Y2ZrO2 (I4/mmm)

This crystal was built from La2SnO2 (I4/mmm) by replacing Sn by Zr, then replacing La by Y.

Structure relaxed by PBEsol in the program VASP. Also run on that structure: MS1 (VASP). Relaxed separately: the hybrid HSE06 (our DFT code) and r2SCAN (our DFT code).

Computing times, on virtual CPUs of a shared AMD EPYC server
Method | k-points | One run
PBEsol (VASP) | 10×10×10 | not given
MS1 (VASP) | 10×10×10 | not given
r2SCAN (our DFT code) | 10×10×10 | 27 s on 1 CPU
HSE06 (our DFT code) | 8×8×8 | 90 s on 8 CPUs
One run is the wall time to compute the 5-atom cell from scratch, at fixed geometry with those k-points, plus any analysis of its bands, orbitals and charges, which differs between methods.

A machine-learned potential finds that this structure, once disturbed, distorts and gains at least 84 meV per atom. HSE06 tends to make a metal's bands too wide and its moments too large, so a GGA is often nearer to measurement. MS1 is a meta-GGA “made simple”, with one fitted parameter. The density of states is a broadened average over interpolated bands, and can be 20% or more from the value at the Fermi level itself.

The crystal is tetragonal (I4/mmm). Its primitive cell in POSCAR format:
Y2ZrO2
1.0
-3.7406 0 0
0 3.7406 0
1.8703 -1.8703 -7.561
O Zr Y
2 1 2
Direct
0.75 0.25 0.5
0.25 0.75 0.5
0 0 0
0.6749 0.6749 0.3497
0.3251 0.3251 0.6503

Property | Method and value
Formation energy (eV/atom) | PBEsol gives −2.023, HSE06 gives −2.048, r2SCAN gives −2.154
Volume per atom (Å³) | PBEsol gives 21.16, HSE06 gives 22.19, r2SCAN gives 22.20
Bulk modulus (GPa) | r2SCAN gives 62
Density of states at E_F (states/eV per atom) | PBEsol gives 0.99, HSE06 gives 0.61, MS1 gives 0.87, r2SCAN gives 0.83
Shear modulus (GPa) | r2SCAN gives 33
Debye temperature from elasticity (K) | r2SCAN gives 319
Highest phonon at Γ (cm⁻¹) | r2SCAN gives 570

It has no band gap in PBEsol, and the states at the Fermi level are mainly Zr d. It has none in HSE06 either. The machine-learned potential MACE-MPA-0 has no result, as it relaxes the crystal to another structure.

At 0 K, PBEsol in our DFT code finds no imaginary vibration at the zone centre.